Relaxed structures: CdZnSeTe

A uniaxial stress strained CdZnSeTe along [1-100]. Positive strain is tensile. Indices refer to the conventional cell of the ordered crystal (P3m1). The atoms and the rest of the lattice relaxed, so that the only stress is the imposed one.

CdZnSeTe (P3m1), -1.5% uniaxial strain along [1-100], relaxed in PBE (GPAW):
{"group": "Cm", "cell": {"a": 7.441, "b": 4.39, "c": 7.168, "beta": 90.08}, "sites": [["Cd", "2a", 0.4994, 0.5, 0.5096], ["Se", "2a", 0.1632, 0.5, 0.6397], ["Te", "2a", 0.0034, 0, 0.1127], ["Zn", "2a", 0.1674, 0.5, 0.9863]]}

CdZnSeTe (P3m1), -3% uniaxial strain along [1-100], relaxed in PBE (GPAW):
{"group": "Cm", "cell": {"a": 7.328, "b": 4.421, "c": 7.184, "beta": 90.16}, "sites": [["Cd", "2a", 0.4986, 0.5, 0.5088], ["Se", "2a", 0.1594, 0.5, 0.6404], ["Te", "2a", 0.0072, 0, 0.1132], ["Zn", "2a", 0.1682, 0.5, 0.9858]]}

CdZnSeTe (P3m1), -4.5% uniaxial strain along [1-100], relaxed in PBE (GPAW):
{"group": "Cm", "cell": {"a": 7.215, "b": 4.454, "c": 7.198, "beta": 90.26}, "sites": [["Cd", "2a", 0.4977, 0.5, 0.5081], ["Se", "2a", 0.1549, 0.5, 0.641], ["Te", "2a", 0.0116, 0, 0.1138], ["Zn", "2a", 0.1691, 0.5, 0.9853]]}

CdZnSeTe (P3m1), -4.5% uniaxial strain along [1-100], other dimensions held, relaxed in PBE (GPAW):
{"group": "Cm", "cell": {"a": 7.215, "b": 4.362, "c": 7.149, "beta": 90.0}, "sites": [["Cd", "2a", 0.4986, 0.5, 0.4928], ["Se", "2a", 0.1582, 0.5, 0.3585], ["Te", "2a", 0.0081, 0, 0.8858], ["Zn", "2a", 0.1685, 0.5, 0.0147]]}
